Relaxed structures: MoB2

In MoB2, a fraction x of the Mo atoms was replaced by Ti. Every composition used one cell of 9 atoms with 3 of these sites, and the atoms and the lattice relaxed.

TiMo2B6 (R-3m), relaxed in PBEsol (Quantum ESPRESSO):
{"group": "R-3m", "cell": {"a": 5.252, "c": 9.635}, "sites": [["B", "18g", 0, 0.3313, 0.5], ["Mo", "6c", 0, 0, 0.3246], ["Ti", "3a", 0, 0, 0]]}

TiMo2B6 (R-3m), relaxed in r2SCAN (GPAW):
{"group": "R-3m", "cell": {"a": 5.257, "c": 9.787}, "sites": [["B", "18g", 0, 0.3306, 0.5], ["Mo", "6c", 0, 0, 0.3224], ["Ti", "3a", 0, 0, 0]]}

Ti2MoB6 (R-3m), relaxed in PBE (GPAW):
{"group": "R-3m", "cell": {"a": 5.279, "c": 9.612}, "sites": [["B", "18g", 0, 0.332, 0.5], ["Mo", "3a", 0, 0, 0], ["Ti", "6c", 0, 0, 0.3337]]}
